Au3Cu3Sn2 (Pmmm)

This crystal was modelled from Ni3Cu3Sn2 (Pmmm; itself made from Ni3Sn by substitution) by replacing Ni by Au.

Our DFT code relaxed the cell in PBEsol, with our DFT code's soft PAW datasets, plane waves to 420 eV, Gaussian smearing of 0.1 eV. A copy was also relaxed with the hybrid HSE06 (our DFT code), the machine-learned potential PET-OMat-S and r2SCAN (our DFT code).

Computing times, on virtual CPUs of a shared AMD EPYC server
Method | k-points | One run
PBEsol (our DFT code) | 10×10×5 | 58 s on 1 CPU
TM (VASP) | 10×10×5 | not given
r2SCAN (our DFT code) | 10×10×5 | 58 s on 1 CPU
HSE06 (our DFT code) | 8×8×4 | 59 s on 6 CPUs
PET-OMat-S | n/a | under 1 s on 1 CPU
One run is the wall time to compute the 8-atom cell from scratch, at fixed geometry with those k-points, plus any analysis of its bands, orbitals and charges, which differs between methods.

PBEsol: This metal's shear constants change too much with the k-mesh or smearing to give. HSE06 tends to make a metal's bands too wide and its moments too large, so a GGA is often nearer to measurement. The density of states is a broadened average over interpolated bands, and can be 20% or more from the value at the Fermi level itself.

Property | PBEsol | HSE06 | PET-OMat-S | r2SCAN
Formation energy (eV/atom) | −0.018 | −0.036 | −0.019 | 0.043
Volume per atom (Å³) | 16.24 | 16.82 | 17.12 | 16.59
Bulk modulus (GPa) | 128 | n/a | 98 | n/a
Density of states at E_F (states/eV per atom) | 0.35 | 0.24 | n/a | 0.33
Highest phonon at Γ (cm⁻¹) | 168 | n/a | 151 | 161

It has no band gap in PBEsol. It has none in HSE06 either.

At 0 K, PBEsol finds no imaginary vibration at the zone centre, though PET-OMat-S finds a vibration that is very soft or unstable.

data_Au3Cu3Sn2
_symmetry_space_group_name_H-M 'Pmmm'
_symmetry_Int_Tables_number 47
_cell_length_a 3.839
_cell_length_b 4.12
_cell_length_c 8.214
_cell_angle_alpha 90
_cell_angle_beta 90
_cell_angle_gamma 90
loop_
_atom_site_label
_atom_site_fract_x
_atom_site_fract_y
_atom_site_fract_z
Au1 0 0 0.5
Au2 0 0.5 0.2353
Cu1 0.5 0 0.2456
Cu2 0.5 0.5 0
Sn1 0 0 0
Sn2 0.5 0.5 0.5